Computed properties of CsLiGeF6 (P312)

The starting structure is a calculated one from the Alexandria database (agm005074722).

Structure relaxed by HSE06 in our DFT code. Relaxed separately: r2SCAN (our DFT code), the machine-learned potential SevenNet-l3i5 and r2SCAN+rVV10 (our DFT code).

Computing times, on virtual CPUs of a shared AMD EPYC server
Method | k-points | One run
HSE06 (our DFT code) | 6×6×4 | 78 s on 2 CPUs
r2SCAN (our DFT code) | 6×6×4 | 31 s on 1 CPU
r2SCAN+rVV10 (our DFT code) | 6×6×4 | 17 s on 1 CPU
HISS (our DFT code) | 4×4×3 | 66 s on 1 CPU
HSE06+BSE (VASP) | 5×5×3 | not given
SevenNet-l3i5 | n/a | under 1 s on 1 CPU
One run is the wall time to compute the 9-atom cell from scratch, at fixed geometry with those k-points, plus any analysis of its bands, orbitals and charges, which differs between methods. Semilocal runs correct the energies, forces and stresses of HISS (our DFT code) for a coarse k-mesh, and a single run's time leaves them out. The time of a method with +BSE in its name includes its semilocal bands and screening, but not the run whose gap it borrows.

data_CsLiGeF6
_symmetry_space_group_name_H-M 'P312'
_symmetry_Int_Tables_number 149
_cell_length_a 5.229
_cell_length_b 5.229
_cell_length_c 6.513
_cell_angle_alpha 90
_cell_angle_beta 90
_cell_angle_gamma 120
loop_
_atom_site_label
_atom_site_fract_x
_atom_site_fract_y
_atom_site_fract_z
Li1 0.3333 0.6667 0.5
F1 0.6379 0.0371 0.341
Ge1 0.6667 0.3333 0.5
Cs1 0 0 0

Cs has 6 F at 2.99 Å; Li has 6 F at 2.07 Å; Ge has 6 F at 1.81 Å.

Band gap (eV): HSE06 gives 8.48, r2SCAN gives 7.17, r2SCAN+rVV10 gives 7.10
Formation energy (eV/atom): HSE06 gives −2.872, r2SCAN gives −2.973, SevenNet-l3i5 gives −2.793, r2SCAN+rVV10 gives −3.005
Volume per atom (Å³): HSE06 gives 17.13, r2SCAN gives 16.69, SevenNet-l3i5 gives 17.53, r2SCAN+rVV10 gives 16.28
Bulk modulus (GPa): SevenNet-l3i5 gives 26
Harmonic-mean electron mass (m_e): r2SCAN gives 0.623, r2SCAN+rVV10 gives 0.608
Shear modulus (GPa): SevenNet-l3i5 gives 12
Debye temperature from elasticity (K): SevenNet-l3i5 gives 242
Highest TO phonon at Γ (cm⁻¹): HSE06 gives 614, r2SCAN gives 610, SevenNet-l3i5 gives 565

In HSE06 the gap is indirect. Excitons were added by the Bethe-Salpeter equation (HSE06+BSE, in VASP), on PBEsol bands moved rigidly to the gap of HSE06. In tests, such excitons' binding energies lay up to 35% above those of published calculations. The ions are held still. In a polar crystal their screening weakens the real binding, at times severalfold if it is well under 1 eV. The equation's k-mesh and limited bands can put its refractive index 5% off, or 10% near the absorption edge. HSE06's gap is often 1 to 3 eV too narrow in a wide-gap crystal, and about 1 eV in a thin film, which puts the excitons too low by as much, and an index up to 15% too high. In HSE06+BSE, the lowest direct exciton's binding energy is 2.99 eV, the lowest bright exciton's energy is 6.47 eV and the mean refractive index at 589 nm is 1.47. The binding energy counts from the smallest direct gap, and that exciton is dark or weak.

At 0 K, HSE06 finds no imaginary vibration at the zone centre.